Relaxed structures: NiPO4

In NiPO4, every P atom was replaced by Sb or Bi. Each began in the structure of NiPO4, and the atoms and the lattice relaxed within its symmetry.

NiSbO4 (I41md), spin-polarized, relaxed in PBEsol (VASP):
{"group": "I4_1md", "cell": {"a": 6.464, "c": 6.026}, "sites": [["Ni", "4a", 0, 0, 0.7487], ["O", "8b", 0, 0.1902, 0.5009], ["O", "8b", 0, 0.1947, 0.9862], ["Sb", "4a", 0, 0, 0.2407]]}

NiBiO4 (I41md), spin-polarized, relaxed in PBEsol (VASP):
{"group": "I4_1md", "cell": {"a": 6.686, "c": 6.215}, "sites": [["Bi", "4a", 0, 0, 0.2404], ["Ni", "4a", 0, 0, 0.746], ["O", "8b", 0, 0.1844, 0.5177], ["O", "8b", 0, 0.194, 0.9709]]}

NiSbO4 (I41md), held on the lattice of NiPO4, spin-polarized, relaxed in r2SCAN (VASP):
{"group": "I4_1md", "cell": {"a": 6.14, "c": 5.416}, "sites": [["Ni", "4a", 0, 0, 0.7487], ["O", "8b", 0, 0.1969, 0.5036], ["O", "8b", 0, 0.2057, 0.9842], ["Sb", "4a", 0, 0, 0.2393]]}

NiSbO4 (I41md), held on the lattice of NiPO4, spin-polarized, relaxed in PBEsol (VASP):
{"group": "I4_1md", "cell": {"a": 6.084, "c": 5.45}, "sites": [["Ni", "4a", 0, 0, 0.7489], ["O", "8b", 0, 0.195, 0.5059], ["O", "8b", 0, 0.2065, 0.9823], ["Sb", "4a", 0, 0, 0.2382]]}
